Relaxed structures: Sc2GaAlO6

One point defect at a time was put into Sc2GaAlO6: Al vacancy; Li interstitial. The perfect cell has 40 atoms. Its lattice was held, and the atoms relaxed.

A neutral Al vacancy in Sc2GaAlO6 (R3), 40-atom cell, spin-polarized, relaxed in PBEsol (VASP):
{"group": "R3", "cell": {"a": 10.245, "c": 13.467}, "sites": [["Al", "9b", 0.1653, 0.8319, 0.9842], ["Ga", "3a", 0, 0, 0.1418], ["Ga", "9b", 0.007, 0.5053, 0.1414], ["O", "9b", 0.0195, 0.3514, 0.5866], ["O", "9b", 0.027, 0.682, 0.0765], ["O", "9b", 0.0275, 0.1796, 0.0789], ["O", "9b", 0.031, 0.8296, 0.5776], ["O", "9b", 0.149, 0.6691, 0.5843], ["O", "9b", 0.1588, 0.4741, 0.0819], ["O", "9b", 0.162, 0.14, 0.248], ["O", "9b", 0.1678, 0.0214, 0.7514], ["Sc", "3a", 0, 0, 0.3573], ["Sc", "3a", 0, 0, 0.8451], ["Sc", "9b", 0.0056, 0.5006, 0.8639], ["Sc", "9b", 0.0081, 0.5009, 0.3607]]}

A neutral Li interstitial in Sc2GaAlO6 (R3), 40-atom cell, spin-polarized, relaxed in PBEsol (VASP):
{"group": "R3", "cell": {"a": 10.245, "c": 13.467}, "sites": [["Al", "3a", 0, 0, 0.164], ["Al", "9b", 0.0021, 0.5018, 0.1506], ["Ga", "3a", 0, 0, 0.6271], ["Ga", "9b", 0.0028, 0.4989, 0.645], ["Li", "3a", 0, 0, 0.9945], ["O", "9b", 0.0223, 0.3504, 0.0826], ["O", "9b", 0.0248, 0.8597, 0.0849], ["O", "9b", 0.025, 0.6768, 0.5817], ["O", "9b", 0.0302, 0.1885, 0.5772], ["O", "9b", 0.1518, 0.6763, 0.0866], ["O", "9b", 0.1533, 0.0144, 0.2506], ["O", "9b", 0.1641, 0.4849, 0.5797], ["O", "9b", 0.1716, 0.6871, 0.4135], ["Sc", "3a", 0, 0, 0.3699], ["Sc", "3a", 0, 0, 0.8207], ["Sc", "9b", 0.0025, 0.5017, 0.8609], ["Sc", "9b", 0.1671, 0.8298, 0.6962]]}
